Crystal record: NbCrW4CN5 (Pm)

NbCrW4CN5 was derived from NbW5CN5 (Pm; itself made from WN by substitution) by replacing 20% of the W by Mo in an ordered pattern, then replacing Mo by Cr.

Method
We optimised the atoms and lattice with plane-wave r2SCAN in our DFT code, keeping the symmetry. For comparison we relaxed it with the hybrid HSE06 (our DFT code).

Computing times, on virtual CPUs of a shared AMD EPYC server
Method | k-points | One run
r2SCAN (our DFT code) | 7×12×4 | 2.3 min on 2 CPUs
r2SCAN+rVV10 (our DFT code) | 7×12×4 | 1.7 min on 2 CPUs
r2SCAN-L (VASP) | 7×12×4 | not given
HSEsol (our DFT code) | 7×11×4 | 94 s on 12 CPUs
HSE06 (our DFT code) | 7×11×4 | 1.7 min on 12 CPUs
One run is the wall time to compute the 12-atom cell from scratch, at fixed geometry with those k-points, plus any analysis of its bands, orbitals and charges, which differs between methods.

r2SCAN tends to overstate a metal's moments. The formation energy's elemental references include diamond-cubic C. HSE06 tends to make a metal's bands too wide and its moments too large, so a GGA is often nearer to measurement. The density of states is a broadened average over interpolated bands, and can be 20% or more from the value at the Fermi level itself. Bulk NbCrW4CN5 was computed with parallel spins. At its relaxed geometry under PBEsol, the lower of two antiparallel starts ends within 15 meV per magnetic atom, so the true order is left open. That test may not hold for r2SCAN, which finds much larger moments.

Properties
Property | Method and value
Formation energy (eV/atom) | r2SCAN gives −0.512, HSE06 gives −0.419
Spin moment per atom (μB) | r2SCAN gives 0.21, HSE06 gives 0.21
Volume per atom (Å³) | r2SCAN gives 10.18, HSE06 gives 10.08
Density of states within 0.4 eV of E_F (states/eV per atom) | r2SCAN gives 0.31, HSE06 gives 0.21

It has no band gap in r2SCAN, and the states at the Fermi level are mainly W d and Cr d. It has none in HSEsol or HSE06 either.

Stability
At 0 K, the machine-learned potential MACE-MPA-0 finds no imaginary vibration in a supercell of 48 atoms.

Structure
data_NbCrW4CN5
_symmetry_space_group_name_H-M 'Pm'
_symmetry_Int_Tables_number 6
_cell_length_a 5.006
_cell_length_b 2.882
_cell_length_c 8.469
_cell_angle_alpha 90
_cell_angle_beta 90.39
_cell_angle_gamma 90
loop_
_atom_site_label
_atom_site_fract_x
_atom_site_fract_y
_atom_site_fract_z
C1 0.8435 0.5 0.3359
N1 0.8341 0.5 0.0022
N2 0.8355 0.5 0.6618
N3 0.3327 0 0.9954
N4 0.3428 0 0.6606
N5 0.3358 0 0.3381
Nb1 0.5042 0.5 0.1654
Cr1 0.9617 0 0.8402
W1 0.0039 0 0.5036
W2 0.0005 0 0.1657
W3 0.4944 0.5 0.8321
W4 0.5109 0.5 0.4991